Relaxed structures: TiMoRu6

In TiMoRu6, every Ru atom was replaced by Co, Cu or Pt. Each began in the structure of TiMoRu6, and the atoms and the lattice relaxed within its symmetry.

TiMoRu6 (P4/mmm), relaxed in r2SCAN (GPAW):
{"group": "P4/mmm", "cell": {"a": 3.833, "c": 7.672}, "sites": [["Mo", "1b", 0, 0, 0.5], ["Ru", "1c", 0.5, 0.5, 0], ["Ru", "1d", 0.5, 0.5, 0.5], ["Ru", "4i", 0, 0.5, 0.2533], ["Ti", "1a", 0, 0, 0]]}

TiMoCu6 (P4/mmm), unstable to distortion according to a learned potential, relaxed in r2SCAN (GPAW):
{"group": "P4/mmm", "cell": {"a": 4.45, "c": 5.219}, "sites": [["Cu", "1c", 0.5, 0.5, 0], ["Cu", "1d", 0.5, 0.5, 0.5], ["Cu", "4i", 0, 0.5, 0.2521], ["Mo", "1b", 0, 0, 0.5], ["Ti", "1a", 0, 0, 0]]}

TiMoPt6 (P4/mmm), spin-polarized, relaxed in r2SCAN (GPAW):
{"group": "P4/mmm", "cell": {"a": 3.944, "c": 7.891}, "sites": [["Mo", "1b", 0, 0, 0.5], ["Pt", "1c", 0.5, 0.5, 0], ["Pt", "1d", 0.5, 0.5, 0.5], ["Pt", "4i", 0, 0.5, 0.2476], ["Ti", "1a", 0, 0, 0]]}

TiMoCo6 (P4/mmm), held on the lattice of TiMoRu6, spin-polarized, relaxed in PBEsol (our DFT code) (doubtful):
{"group": "P4/mmm", "cell": {"a": 3.808, "c": 7.62}, "sites": [["Co", "1c", 0.5, 0.5, 0], ["Co", "1d", 0.5, 0.5, 0.5], ["Co", "4i", 0, 0.5, 0.2632], ["Mo", "1b", 0, 0, 0.5], ["Ti", "1a", 0, 0, 0]]}
